Relaxed structures from a DFT study of interstitial Cu in GaAs (F-43m)

They can include metastable forms and reference structures, such as a clean host or a free molecule. Learned potentials proposed many of the starting structures, and made any amorphous part.

A periodic cell (As27CuGa27, net moment 1 μB), relaxed in HSE06:
55
Lattice="-8.502 0 8.502 0 8.502 8.502 -8.502 8.502 0" pbc="T T T"
Ga -2.787 2.761 0.028
Ga -0.035 2.762 2.779
Ga -2.839 5.647 2.82
Ga -5.671 8.483 2.816
As -4.252 4.224 4.234
As -7.083 7.063 4.231
As -9.92 9.897 4.232
Ga -5.665 5.646 5.648
Ga -0.021 5.649 5.645
Ga -8.499 8.482 5.642
Ga -11.338 11.307 5.649
Ga -5.669 11.296 5.646
Ga -2.835 8.487 5.652
As -7.08 4.224 7.06
As -9.911 7.067 7.064
As -4.249 7.066 7.064
As -12.757 9.882 7.056
As -7.089 9.897 7.068
As -9.924 12.728 7.069
Ga -8.494 5.645 8.473
Ga -2.833 5.652 8.483
Ga -11.334 8.479 8.478
Ga -5.662 8.485 8.48
Ga -0.046 8.499 8.54
Ga -14.166 11.306 8.475
Ga -8.504 11.316 8.483
Ga -5.667 14.146 8.506
As -9.914 4.248 9.902
As -12.749 7.07 9.904
As -7.087 7.069 9.89
As -15.581 9.899 9.897
As -9.918 9.894 9.896
As -4.251 9.892 9.907
As -12.749 12.726 9.891
As -7.089 12.726 9.907
As -9.919 15.567 9.9
Ga -5.671 5.646 11.292
Ga -8.5 8.482 11.313
Ga -11.331 11.315 11.309
Ga -5.668 11.306 11.319
Ga -8.503 14.152 11.314
Ga -11.28 16.996 11.276
As -9.923 7.073 12.729
As -12.748 9.899 12.727
As -7.079 9.885 12.738
As -15.624 12.71 12.691
As -9.91 12.724 12.727
As -12.726 15.583 12.698
Ga -8.498 11.306 14.148
Ga -11.313 14.144 14.148
Ga -14.17 16.948 14.146
Cu -14.172 14.142 14.172
As -9.912 9.895 15.567
As -12.708 12.698 15.61
As -15.62 15.592 15.599

A periodic cell (As27CuGa27, charge -1), relaxed in HSE06:
55
Lattice="-8.502 0 8.502 0 8.502 8.502 -8.502 8.502 0" pbc="T T T"
Ga -2.854 0.071 2.811
Ga -0.058 2.857 2.836
As -4.268 4.268 4.235
As -7.109 7.108 4.234
As -9.926 9.917 4.247
Ga -5.69 0.066 5.642
Ga -2.857 2.831 5.65
Ga -5.686 5.689 5.657
Ga -0.095 5.675 5.652
Ga -11.32 5.823 5.684
Ga -8.519 8.51 5.683
Ga -5.839 11.295 5.716
As -7.117 4.286 7.077
As -4.282 7.133 7.064
As -12.761 9.911 7.08
As -9.933 12.739 7.067
As -9.854 7.084 7.153
As -7.101 9.831 7.178
Ga -5.67 2.855 8.444
Ga -2.842 5.68 8.403
Ga -11.323 8.511 8.491
Ga -8.518 11.314 8.495
Ga -8.394 5.729 8.613
Ga -5.709 8.392 8.616
As -12.693 12.736 9.766
As -9.929 4.286 9.89
As -12.774 7.109 9.897
As -9.838 9.838 9.915
As -4.278 9.945 9.879
As -15.628 9.975 9.88
As -7.109 12.773 9.896
As -9.972 15.627 9.867
As -6.858 6.87 10.151
Ga -11.303 11.307 11.186
Ga -11.349 5.689 11.319
Ga -8.394 8.394 11.292
Ga -14.232 8.524 11.278
Ga -5.688 11.349 11.317
Ga -8.526 14.231 11.273
Ga -13.739 13.725 11.75
As -9.941 7.132 12.723
As -12.799 9.918 12.71
As -7.126 9.944 12.725
As -9.913 12.798 12.708
As -15.727 12.737 12.805
As -12.739 15.728 12.761
Cu -12.386 12.342 13.169
Ga -11.375 8.532 14.131
Ga -8.524 11.383 14.136
As -9.96 9.967 15.545
As -15.641 15.626 15.529
As -12.801 12.797 15.603
Ga -8.54 8.543 16.965
Ga -11.367 11.382 16.983
Ga -14.238 14.235 16.981

A periodic cell (As27CuGa27, charge -2, net moment 1 μB), relaxed in HSE06:
55
Lattice="-8.502 0 8.502 0 8.502 8.502 -8.502 8.502 0" pbc="T T T"
Ga -2.855 0.052 2.812
Ga -0.061 2.864 2.833
As -4.275 4.278 4.228
As -7.11 7.124 4.228
As -9.934 9.92 4.242
Ga -5.692 0.053 5.643
Ga -2.859 2.842 5.647
Ga -5.693 5.7 5.656
Ga -0.088 5.685 5.661
Ga -11.321 5.782 5.684
Ga -8.52 8.513 5.681
Ga -5.828 11.295 5.718
As -7.126 4.287 7.069
As -9.866 7.084 7.14
As -4.281 7.134 7.067
As -12.765 9.917 7.072
As -9.935 12.746 7.07
As -7.104 9.834 7.176
Ga -5.672 2.862 8.443
Ga -2.836 5.688 8.418
Ga -11.323 8.515 8.487
Ga -8.509 11.323 8.501
Ga -5.732 14.215 8.496
Ga -8.399 5.739 8.607
Ga -5.714 8.394 8.618
As -12.69 12.734 9.769
As -9.936 4.287 9.878
As -12.779 7.122 9.891
As -9.837 9.841 9.91
As -4.276 9.943 9.88
As -15.632 9.985 9.876
As -7.107 12.784 9.895
As -9.957 15.627 9.877
As -6.856 6.863 10.154
Ga -11.298 11.301 11.194
Ga -11.351 5.7 11.31
Ga -8.391 8.396 11.29
Ga -14.231 8.527 11.276
Ga -5.692 11.348 11.31
Ga -8.499 14.21 11.282
Ga -13.718 13.691 11.78
As -9.941 7.134 12.723
As -12.806 9.911 12.705
As -7.124 9.945 12.726
As -9.915 12.81 12.692
As -15.733 12.735 12.812
As -12.737 15.715 12.767
Cu -12.354 12.3 13.185
Ga -11.377 8.534 14.131
Ga -8.536 11.386 14.121
As -9.963 9.973 15.543
As -15.636 15.631 15.543
As -12.814 12.809 15.599
Ga -8.543 8.543 16.965
Ga -11.382 11.383 16.97

A periodic cell (As27CuGa27, charge +1), relaxed in DD-RSH-CAM:
55
Lattice="-8.502 0 8.502 0 8.502 8.502 -8.502 8.502 0" pbc="T T T"
Ga -2.764 2.742 0.023
Ga -5.672 5.652 0.021
Ga -0.035 2.742 2.748
Ga -2.849 5.651 2.831
Ga -5.676 8.476 2.837
As -4.26 4.237 4.242
As -7.092 7.066 4.249
As -9.924 9.898 4.244
Ga -2.845 2.822 5.65
Ga -5.677 5.649 5.659
Ga -11.238 5.705 5.71
Ga -0.039 5.657 5.651
Ga -8.504 8.485 5.651
Ga -2.854 8.48 5.657
Ga -5.724 11.225 5.708
As -7.092 4.237 7.074
As -9.902 7.125 7.131
As -4.266 7.069 7.072
As -12.758 9.916 7.074
As -7.143 9.89 7.125
As -9.939 12.74 7.07
Ga -5.676 2.822 8.484
Ga -8.507 5.64 8.487
Ga -2.855 5.65 8.481
Ga -11.364 8.519 8.521
Ga -5.669 8.487 8.484
Ga -8.54 11.349 8.518
As -9.925 4.245 9.912
As -12.757 7.075 9.921
As -7.151 7.129 9.88
As -15.573 9.871 9.883
As -9.957 9.942 9.934
As -4.262 9.898 9.909
As -7.091 12.736 9.921
As -12.779 12.752 9.906
As -9.899 15.541 9.882
Ga -5.733 5.708 11.217
Ga -8.543 8.523 11.34
Ga -2.768 8.505 11.251
Ga -5.67 11.324 11.33
Ga -8.501 14.148 11.338
Ga -11.375 11.351 11.353
As -9.939 7.078 12.738
As -7.094 9.915 12.739
As -15.677 12.706 12.698
As -12.725 15.645 12.706
As -12.777 9.905 12.759
As -9.925 12.748 12.759
Cu -13.612 13.583 13.593
Ga -5.673 8.516 14.155
Ga -8.503 11.323 14.161
As -9.899 9.871 15.559
As -15.567 15.546 15.55
As -12.714 12.701 15.663
Ga -16.985 16.955 16.969

A periodic cell (As27CuGa27, net moment 1 μB), relaxed in DD-RSH-CAM:
55
Lattice="-8.502 0 8.502 0 8.502 8.502 -8.502 8.502 0" pbc="T T T"
Ga -2.833 0.007 2.831
Ga -5.67 8.505 2.834
Ga -8.503 11.337 2.839
As -7.09 7.089 4.249
As -9.922 9.922 4.25
As -4.254 4.257 4.25
Ga -5.673 0.007 5.671
Ga -2.837 2.835 5.668
Ga -11.281 5.724 5.728
Ga -5.67 5.677 5.667
Ga -0.008 5.669 5.671
Ga -8.511 8.5 5.654
Ga -5.741 11.25 5.741
As -7.084 4.252 7.081
As -9.882 7.109 7.123
As -4.256 7.095 7.085
As -12.756 9.922 7.086
As -7.141 9.871 7.144
As -9.924 12.759 7.082
Ga -8.504 0.006 8.502
Ga -5.668 2.836 8.502
Ga -8.493 5.639 8.515
Ga -2.834 5.673 8.494
Ga -11.352 8.5 8.496
Ga -5.655 8.492 8.52
Ga -8.506 11.352 8.501
Ga -5.675 14.175 8.5
As -9.925 4.251 9.924
As -12.754 7.089 9.918
As -7.089 7.082 9.918
As -15.589 9.924 9.92
As -9.86 9.87 9.869
As -4.251 9.925 9.919
As -12.739 12.749 9.912
As -7.085 12.761 9.921
As -9.922 15.594 9.914
Ga -11.337 5.676 11.338
Ga -5.688 5.683 11.318
Ga -11.272 11.25 11.258
Ga -5.671 11.338 11.335
Ga -8.508 14.174 11.33
Ga -8.486 8.49 11.354
As -9.928 12.751 12.745
As -9.919 7.094 12.754
As -12.756 9.941 12.752
As -7.087 9.924 12.756
As -15.593 12.746 12.771
Cu -12.712 12.691 12.791
As -12.746 15.602 12.761
Ga -11.342 8.508 14.167
Ga -8.51 11.338 14.169
As -9.922 9.921 15.585
As -12.76 12.753 15.583
As -15.593 15.593 15.587
Ga -11.338 11.337 16.999

A periodic cell (As27CuGa27, charge -1), relaxed in DD-RSH-CAM:
55
Lattice="-8.502 0 8.502 0 8.502 8.502 -8.502 8.502 0" pbc="T T T"
Ga -2.855 0.071 2.808
Ga -0.058 2.858 2.835
As -4.268 4.267 4.235
As -7.11 7.109 4.237
As -9.924 9.916 4.245
Ga -5.693 0.066 5.641
Ga -2.858 2.828 5.649
Ga -5.686 5.689 5.657
Ga -0.096 5.678 5.651
Ga -11.314 5.826 5.691
Ga -8.519 8.51 5.685
Ga -5.841 11.286 5.724
As -7.12 4.287 7.076
As -4.285 7.139 7.062
As -12.762 9.91 7.082
As -9.933 12.738 7.066
As -9.845 7.084 7.162
As -7.103 9.822 7.188
Ga -5.672 2.856 8.444
Ga -2.842 5.684 8.4
Ga -11.321 8.511 8.491
Ga -8.519 11.313 8.495
Ga -8.386 5.729 8.621
Ga -5.71 8.385 8.624
As -12.69 12.736 9.767
As -9.93 4.287 9.887
As -12.771 7.11 9.896
As -9.829 9.829 9.914
As -4.279 9.947 9.874
As -15.628 9.976 9.88
As -7.109 12.771 9.896
As -9.972 15.626 9.867
As -6.844 6.856 10.164
Ga -11.298 11.298 11.182
Ga -11.35 5.689 11.319
Ga -8.386 8.386 11.292
Ga -14.234 8.519 11.276
Ga -5.687 11.348 11.317
Ga -8.52 14.233 11.271
Ga -13.747 13.734 11.74
As -9.943 7.136 12.72
As -12.808 9.92 12.702
As -7.13 9.946 12.725
As -9.915 12.805 12.699
As -15.723 12.737 12.808
As -12.738 15.728 12.761
Cu -12.386 12.343 13.168
Ga -11.379 8.536 14.127
Ga -8.529 11.388 14.133
As -9.961 9.968 15.544
As -15.642 15.626 15.529
As -12.81 12.805 15.601
Ga -8.54 8.542 16.964
Ga -11.37 11.386 16.978
Ga -14.241 14.238 16.986

A periodic cell (As27CuGa27, net moment 1 μB), relaxed in DD-RSH-CAM:
55
Lattice="-8.502 0 8.502 0 8.502 8.502 -8.502 8.502 0" pbc="T T T"
Ga -2.781 2.756 0.034
Ga -0.042 2.758 2.772
Ga -2.84 5.647 2.822
Ga -5.672 8.482 2.817
As -4.253 4.224 4.234
As -7.082 7.062 4.231
As -9.92 9.898 4.236
Ga -5.665 5.645 5.648
Ga -0.026 5.649 5.645
Ga -8.498 8.481 5.642
Ga -11.338 11.308 5.649
Ga -5.669 11.29 5.647
Ga -2.835 8.486 5.652
As -7.079 4.223 7.059
As -9.91 7.068 7.064
As -4.249 7.066 7.064
As -12.757 9.883 7.057
As -7.09 9.895 7.068
As -9.925 12.728 7.069
Ga -8.493 5.644 8.471
Ga -2.833 5.651 8.483
Ga -11.334 8.478 8.478
Ga -5.662 8.484 8.479
Ga -0.05 8.502 8.542
Ga -14.166 11.307 8.474
Ga -8.505 11.316 8.484
Ga -5.667 14.145 8.512
As -9.914 4.254 9.902
As -12.749 7.071 9.905
As -7.088 7.07 9.888
As -15.578 9.899 9.896
As -9.918 9.893 9.896
As -4.255 9.893 9.908
As -12.749 12.726 9.891
As -7.089 12.726 9.908
As -9.918 15.565 9.901
Ga -5.671 5.646 11.287
Ga -8.5 8.482 11.313
Ga -2.775 8.498 11.272
Ga -11.33 11.315 11.308
Ga -5.669 11.307 11.32
Ga -8.504 14.151 11.315
As -9.925 7.074 12.729
As -12.747 9.898 12.726
As -7.08 9.887 12.737
As -15.627 12.705 12.688
As -9.909 12.724 12.726
As -12.721 15.587 12.694
Ga -8.497 11.306 14.146
Ga -11.307 14.142 14.148
Ga -14.171 16.953 14.145
Cu -14.172 14.142 14.171
As -9.911 9.897 15.562
As -12.705 12.693 15.614
As -15.623 15.595 15.603

A periodic cell (As27CuGa27, charge -2, net moment 1 μB), relaxed in DD-RSH-CAM:
55
Lattice="-8.502 0 8.502 0 8.502 8.502 -8.502 8.502 0" pbc="T T T"
Ga -2.853 0.047 2.81
Ga -0.064 2.866 2.832
As -4.273 4.276 4.229
As -7.112 7.128 4.226
As -9.937 9.923 4.239
Ga -2.86 2.842 5.646
Ga -5.691 5.702 5.647
Ga -0.089 5.689 5.66
Ga -11.306 5.783 5.7
Ga -8.523 8.517 5.676
Ga -5.836 11.28 5.727
As -7.118 4.289 7.058
As -4.279 7.132 7.059
As -12.768 9.92 7.069
As -9.939 12.751 7.067
As -9.852 7.093 7.153
As -7.111 9.823 7.191
Ga -5.674 2.864 8.44
Ga -2.836 5.693 8.418
Ga -11.329 8.518 8.484
Ga -8.514 11.33 8.496
Ga -5.738 14.22 8.493
Ga -8.394 5.726 8.611
Ga -5.704 8.388 8.624
As -12.686 12.73 9.77
As -9.946 4.288 9.886
As -12.781 7.126 9.889
As -9.822 9.828 9.903
As -4.273 9.948 9.884
As -15.633 9.993 9.876
As -7.105 12.787 9.896
As -9.954 15.63 9.874
As -6.849 6.856 10.161
Ga -11.289 11.287 11.183
Ga -11.36 5.702 11.311
Ga -8.385 8.391 11.302
Ga -14.241 8.527 11.267
Ga -5.691 11.348 11.311
Ga -8.501 14.214 11.278
Ga -13.728 13.697 11.771
As -9.951 7.133 12.725
As -12.812 9.912 12.697
As -7.12 9.952 12.729
As -9.914 12.81 12.69
As -15.731 12.731 12.818
As -12.729 15.71 12.775
Cu -12.347 12.294 13.189
Ga -11.381 8.539 14.128
Ga -5.695 8.55 14.146
Ga -8.536 11.383 14.124
As -9.968 9.977 15.539
As -15.641 15.634 15.544
As -12.817 12.808 15.6
Ga -8.543 8.549 16.965
Ga -11.381 11.379 16.97

A periodic cell (As27CuGa27, net moment 1 μB), relaxed in DD-RSH-CAM:
55
Lattice="-8.502 0 8.502 0 8.502 8.502 -8.502 8.502 0" pbc="T T T"
Ga -2.836 0.011 2.83
Ga -0.005 2.838 2.839
As -4.256 4.259 4.248
As -7.092 7.091 4.246
As -9.923 9.922 4.25
Ga -5.673 0.01 5.669
Ga -2.84 2.837 5.665
Ga -11.27 5.743 5.739
Ga -5.673 5.678 5.663
Ga -0.013 5.667 5.666
Ga -8.51 8.501 5.652
Ga -5.755 11.239 5.75
As -7.086 4.253 7.077
As -9.868 7.114 7.137
As -4.258 7.096 7.079
As -12.755 9.922 7.085
As -9.925 12.758 7.081
As -7.143 9.859 7.157
Ga -5.668 2.838 8.499
Ga -8.483 5.636 8.525
Ga -2.838 5.671 8.489
Ga -11.353 8.501 8.498
Ga -5.648 8.483 8.528
Ga -8.506 11.353 8.501
As -9.929 4.252 9.922
As -12.758 7.091 9.917
As -7.074 7.07 9.934
As -15.595 9.93 9.914
As -9.847 9.858 9.867
As -4.252 9.931 9.918
As -12.733 12.744 9.911
As -7.089 12.765 9.918
As -9.928 15.597 9.908
Ga -11.263 11.24 11.244
Ga -11.341 5.678 11.335
Ga -5.673 5.668 11.332
Ga -14.179 8.51 11.329
Ga -5.675 11.343 11.332
Ga -8.513 14.181 11.324
Ga -8.478 8.48 11.36
As -12.762 9.945 12.746
As -9.933 12.757 12.74
As -9.925 7.095 12.752
As -7.088 9.929 12.755
As -15.594 12.74 12.777
Cu -12.673 12.653 12.831
As -12.74 15.605 12.767
Ga -11.349 8.512 14.161
Ga -8.515 11.343 14.164
As -9.928 9.926 15.579
As -12.766 12.759 15.577
As -15.6 15.596 15.579
Ga -8.51 8.512 16.998
Ga -11.343 11.343 16.994
Ga -14.183 14.182 16.997
